Relaxed structures from a DFT study of C on Al's site in AlP (F-43m)

They can include metastable forms, forms that only their symmetry keeps from distorting, and reference structures, such as a clean host or a free molecule. Many lattices were held, and may come from another functional.

A supercell with the defect (31 Al, 1 C and 32 P atoms, charge +1), relaxed in r2SCAN:
64
Lattice="0 10.945 0 -10.945 0 0 0 0 10.945" pbc="T T T"
Al -5.474 0.003 0.002
C -0.002 0.003 0.002
Al -2.68 2.681 0.043
Al -5.474 5.475 0.002
Al -0.002 5.476 0.002
Al -8.269 8.27 0.043
P -9.794 1.156 1.157
P -1.157 9.792 1.157
P -4.116 1.371 1.372
P -6.883 4.066 1.356
P -1.372 4.115 1.372
P -9.579 6.834 1.372
P -4.067 6.883 1.356
P -6.834 9.578 1.372
Al -2.68 0.044 2.68
Al -5.487 2.741 2.74
Al -0.043 2.681 2.68
Al -8.209 5.463 2.74
Al -2.74 5.488 2.74
Al -5.462 8.21 2.74
Al -10.906 8.27 2.68
Al -8.269 10.907 2.68
P -6.883 1.355 4.067
P -1.372 1.371 4.116
P -9.595 4.066 4.067
P -4.107 4.106 4.107
P -6.843 6.843 4.107
P -1.356 6.883 4.067
P -9.579 9.578 4.116
P -4.067 9.594 4.067
Al -5.474 0.003 5.474
Al -0.002 0.003 5.474
Al -8.209 2.741 5.462
Al -2.74 2.741 5.487
Al -5.474 5.475 5.474
Al -0.002 5.475 5.474
Al -8.209 8.21 5.487
Al -2.74 8.21 5.462
P -9.579 1.371 6.835
P -6.843 4.106 6.843
P -4.107 6.843 6.843
P -1.372 9.578 6.835
P -4.067 1.355 6.883
P -1.356 4.066 6.883
P -9.595 6.883 6.883
P -6.883 9.594 6.883
Al -5.462 2.741 8.209
Al -8.209 5.488 8.209
Al -2.74 5.463 8.209
Al -5.487 8.21 8.209
Al -8.269 0.044 8.269
Al -10.906 2.681 8.269
Al -0.043 8.27 8.269
Al -2.68 10.907 8.269
P -6.835 1.371 9.579
P -9.579 4.115 9.579
P -4.067 4.066 9.595
P -1.372 6.834 9.579
P -6.883 6.883 9.595
P -4.116 9.578 9.579
P -1.157 1.157 9.793
P -9.794 9.792 9.794
Al -8.269 2.681 10.906
Al -2.68 8.27 10.906

A supercell with the defect (107 Al, 1 C and 108 P atoms, charge +1), relaxed in r2SCAN:
216
Lattice="0 16.4175 0 -16.4175 0 0 0 0 16.4175" pbc="T T T"
Al -10.936 0.001 0
Al -5.482 0.001 0.001
C 0 0.001 0
Al -8.209 2.736 0.001
Al -2.671 2.671 0.044
Al -10.975 5.444 -0.001
Al -5.444 5.444 0.002
Al 0 5.483 0
Al -13.683 8.21 0.001
Al -8.209 8.21 0
Al -2.736 8.209 0.001
Al -0.001 10.936 0.001
Al -10.975 10.975 0.002
Al -5.444 10.975 -0.001
Al -13.747 13.748 0.045
Al -8.21 13.683 0.001
P -15.269 1.15 1.15
P -1.15 15.269 1.15
P -9.578 1.369 1.369
P -4.113 1.368 1.368
P -12.374 4.045 1.354
P -6.839 4.102 1.366
P -1.368 4.113 1.368
P -15.05 6.841 1.369
P -9.593 6.826 1.361
P -4.102 6.839 1.366
P -12.317 9.58 1.366
P -6.826 9.593 1.361
P -1.369 9.577 1.369
P -15.051 12.306 1.368
P -9.58 12.317 1.366
P -4.045 12.374 1.354
P -12.306 15.051 1.368
P -6.841 15.05 1.369
Al -8.21 0.001 2.736
Al -2.671 0.044 2.671
Al -10.962 2.727 2.727
Al -5.478 2.743 2.743
Al -0.044 2.671 2.671
Al -13.692 5.456 2.727
Al -8.214 5.471 2.733
Al -2.743 5.478 2.743
Al -10.948 8.205 2.733
Al -5.471 8.214 2.733
Al -0.001 8.209 2.736
Al -13.676 10.941 2.743
Al -8.205 10.948 2.733
Al -2.727 10.962 2.727
Al -16.375 13.747 2.671
Al -10.941 13.676 2.743
Al -5.457 13.692 2.727
Al -13.747 16.374 2.671
P -12.375 1.354 4.044
P -15.065 4.044 4.044
P -1.354 12.374 4.045
P -4.045 15.065 4.045
P -6.839 1.366 4.102
P -1.368 1.368 4.113
P -9.589 4.096 4.096
P -4.107 4.106 4.107
P -12.324 6.83 4.096
P -6.842 6.842 4.101
P -1.366 6.839 4.102
P -15.053 9.58 4.102
P -9.577 9.577 4.101
P -4.096 9.588 4.096
P -12.312 12.312 4.107
P -6.831 12.323 4.096
P -15.051 15.05 4.113
P -9.58 15.053 4.102
Al -10.975 0 5.444
Al -5.444 0.002 5.444
Al -0.002 5.444 5.444
Al 0.001 10.975 5.444
Al -0.001 0.001 5.482
Al -13.692 2.727 5.456
Al -8.214 2.733 5.471
Al -2.743 2.743 5.478
Al -10.949 5.47 5.469
Al -5.476 5.476 5.476
Al -13.686 8.205 5.471
Al -8.209 8.209 5.472
Al -2.733 8.214 5.471
Al -10.943 10.943 5.476
Al -5.47 10.949 5.47
Al -13.676 13.676 5.478
Al -8.205 13.686 5.471
Al -2.727 13.692 5.457
P -15.05 1.369 6.841
P -9.593 1.361 6.826
P -4.102 1.366 6.839
P -12.323 4.095 6.83
P -6.842 4.1 6.842
P -1.366 4.102 6.839
P -15.058 6.826 6.826
P -9.58 6.839 6.839
P -4.101 6.842 6.842
P -12.319 9.577 6.842
P -6.839 9.58 6.839
P -1.361 9.593 6.826
P -15.053 12.317 6.839
P -9.577 12.319 6.842
P -4.096 12.323 6.831
P -12.317 15.053 6.839
P -6.826 15.058 6.826
P -1.369 15.05 6.842
Al -13.683 0.001 8.209
Al -8.209 0.001 8.209
Al -2.736 0.001 8.21
Al -10.948 2.734 8.205
Al -5.471 2.733 8.214
Al 0 2.736 8.209
Al -13.685 5.471 8.205
Al -8.209 5.472 8.209
Al -2.733 5.471 8.214
Al -10.947 8.21 8.209
Al -5.472 8.209 8.209
Al 0 8.21 8.209
Al -13.686 10.948 8.214
Al -8.209 10.947 8.21
Al -2.733 10.948 8.205
Al -10.948 13.686 8.214
Al -5.471 13.686 8.205
Al -0.001 13.683 8.21
P -12.317 1.366 9.58
P -6.826 1.361 9.593
P -1.369 1.369 9.578
P -15.053 4.102 9.58
P -9.577 4.1 9.577
P -4.096 4.096 9.589
P -12.319 6.842 9.577
P -6.839 6.839 9.58
P -1.361 6.826 9.593
P -15.058 9.593 9.593
P -9.58 9.58 9.58
P -4.101 9.577 9.577
P -12.323 12.323 9.589
P -6.842 12.319 9.577
P -1.366 12.317 9.58
P -15.05 15.05 9.578
P -9.593 15.058 9.593
P -4.102 15.053 9.58
Al 0 0.001 10.936
Al -13.675 2.744 10.94
Al -8.205 2.734 10.948
Al -10.942 5.477 10.942
Al -5.469 5.47 10.949
Al -13.685 8.214 10.948
Al -8.209 8.21 10.947
Al -2.733 8.205 10.948
Al -10.949 10.95 10.949
Al -5.476 10.943 10.943
Al -8.214 13.686 10.948
Al -2.743 13.676 10.941
Al -10.975 0.002 10.975
Al -5.444 0 10.975
Al -2.727 2.727 10.962
Al 0.001 5.444 10.975
Al -0.002 10.975 10.975
Al -13.692 13.692 10.962
P -15.05 1.369 12.306
P -9.58 1.366 12.317
P -12.312 4.107 12.312
P -6.83 4.096 12.323
P -15.053 6.839 12.317
P -9.577 6.842 12.319
P -4.096 6.83 12.324
P -12.323 9.589 12.323
P -6.842 9.577 12.319
P -1.366 9.58 12.317
P -9.589 12.323 12.323
P -4.107 12.312 12.312
P -6.839 15.053 12.317
P -1.368 15.051 12.306
P -4.044 1.354 12.375
P -1.354 4.045 12.374
P -15.065 12.375 12.375
P -12.374 15.065 12.374
Al -13.747 0.045 13.747
Al -8.209 0.001 13.683
Al -16.374 2.672 13.747
Al -10.94 2.744 13.675
Al -5.456 2.727 13.692
Al -13.675 5.479 13.675
Al -8.205 5.471 13.685
Al -2.727 5.456 13.692
Al -10.948 8.214 13.685
Al -5.471 8.205 13.686
Al 0 8.21 13.683
Al -8.214 10.948 13.686
Al -2.743 10.941 13.676
Al -13.692 10.963 13.692
Al -10.962 13.692 13.692
Al -5.478 13.676 13.676
Al -0.044 13.748 13.747
Al -2.671 16.374 13.747
P -12.306 1.369 15.05
P -6.841 1.369 15.05
P -4.044 4.044 15.065
P -15.05 4.113 15.05
P -9.58 4.102 15.053
P -12.317 6.839 15.053
P -6.826 6.826 15.058
P -1.369 6.841 15.05
P -15.05 9.578 15.05
P -9.593 9.593 15.058
P -4.102 9.58 15.053
P -6.839 12.317 15.053
P -1.368 12.306 15.051
P -12.375 12.375 15.065
P -9.578 15.05 15.05
P -4.113 15.05 15.051
P -1.15 1.15 15.269
P -15.269 15.269 15.269
Al -13.747 2.672 16.374
Al -2.671 13.747 16.375

A supercell with the defect (31 Al, 1 C and 32 P atoms, charge +1), relaxed in HSE06 with r2SCAN's correction to the forces for the k-mesh:
64
Lattice="0 10.9393 0 -10.9393 0 0 0 0 10.9393" pbc="T T T"
Al -5.472 0.003 0.002
C -0.001 0.004 0.001
Al -2.676 2.677 0.044
Al -5.471 5.473 0.002
Al -0.002 5.473 0.002
Al -8.267 8.268 0.044
P -9.798 1.147 1.148
P -1.147 9.797 1.147
P -4.114 1.37 1.371
P -6.881 4.063 1.354
P -1.371 4.113 1.371
P -9.574 6.83 1.371
P -4.063 6.881 1.354
P -6.831 9.573 1.371
Al -2.675 0.045 2.675
Al -5.485 2.74 2.739
Al -0.044 2.677 2.676
Al -8.204 5.459 2.738
Al -2.739 5.487 2.739
Al -5.458 8.206 2.738
Al -10.899 8.269 2.675
Al -8.267 10.901 2.676
P -6.881 1.353 4.064
P -1.371 1.37 4.114
P -9.591 4.063 4.064
P -4.105 4.104 4.105
P -6.84 6.839 4.105
P -1.354 6.881 4.063
P -9.574 9.573 4.114
P -4.063 9.59 4.063
Al -5.471 0.002 5.471
Al -0.002 0.003 5.472
Al -8.204 2.739 5.458
Al -2.739 2.74 5.485
Al -5.472 5.473 5.472
Al -0.002 5.473 5.471
Al -8.204 8.206 5.485
Al -2.738 8.206 5.458
P -9.574 1.37 6.831
P -6.84 4.104 6.84
P -4.105 6.839 6.84
P -1.371 9.573 6.831
P -4.064 1.353 6.881
P -1.354 4.063 6.881
P -9.591 6.88 6.881
P -6.881 9.59 6.882
Al -5.458 2.739 8.204
Al -8.205 5.486 8.205
Al -2.738 5.459 8.204
Al -5.485 8.206 8.204
Al -8.268 0.044 8.268
Al -10.9 2.677 8.267
Al -0.044 8.268 8.267
Al -2.676 10.901 8.267
P -6.831 1.37 9.574
P -9.574 4.113 9.574
P -4.064 4.063 9.591
P -1.371 6.83 9.574
P -6.881 6.88 9.591
P -4.114 9.573 9.574
P -1.148 1.147 9.797
P -9.798 9.796 9.798
Al -8.267 2.677 10.9
Al -2.675 8.269 10.9

A supercell with the defect (31 Al, 1 C and 32 P atoms, charge +1), relaxed in PBEsol with r2SCAN's correction to the forces for the k-mesh:
64
Lattice="0 10.9427 0 -10.9427 0 0 0 0 10.9427" pbc="T T T"
Al -5.473 0.003 0.002
C -0.001 0.004 0.001
Al -2.674 2.675 0.042
Al -5.473 5.474 0.001
Al -0.002 5.474 0.002
Al -8.273 8.274 0.042
P -9.802 1.145 1.148
P -1.145 9.802 1.145
P -4.116 1.371 1.372
P -6.884 4.063 1.354
P -1.372 4.116 1.372
P -9.577 6.832 1.372
P -4.064 6.884 1.353
P -6.832 9.576 1.372
Al -2.673 0.043 2.673
Al -5.487 2.741 2.74
Al -0.042 2.675 2.674
Al -8.207 5.461 2.74
Al -2.74 5.488 2.74
Al -5.459 8.208 2.74
Al -10.905 8.275 2.673
Al -8.273 10.906 2.674
P -6.884 1.352 4.064
P -1.372 1.371 4.116
P -9.595 4.063 4.064
P -4.106 4.106 4.107
P -6.842 6.841 4.106
P -1.353 6.884 4.064
P -9.577 9.576 4.116
P -4.064 9.595 4.064
Al -5.473 0.003 5.473
Al -0.002 0.003 5.473
Al -8.207 2.741 5.459
Al -2.74 2.741 5.487
Al -5.473 5.474 5.473
Al -0.001 5.474 5.473
Al -8.207 8.208 5.487
Al -2.74 8.208 5.459
P -9.576 1.371 6.833
P -6.842 4.106 6.842
P -4.106 6.841 6.842
P -1.372 9.576 6.832
P -4.064 1.352 6.885
P -1.354 4.063 6.884
P -9.595 6.884 6.885
P -6.884 9.594 6.885
Al -5.459 2.741 8.207
Al -8.207 5.488 8.207
Al -2.74 5.461 8.207
Al -5.487 8.208 8.207
Al -8.273 0.041 8.273
Al -10.906 2.675 8.273
Al -0.041 8.274 8.273
Al -2.673 10.906 8.273
P -6.833 1.371 9.576
P -9.576 4.115 9.576
P -4.064 4.063 9.595
P -1.372 6.832 9.577
P -6.884 6.884 9.595
P -4.116 9.576 9.577
P -1.147 1.146 9.802
P -9.802 9.8 9.802
Al -8.273 2.675 10.906
Al -2.673 8.275 10.905
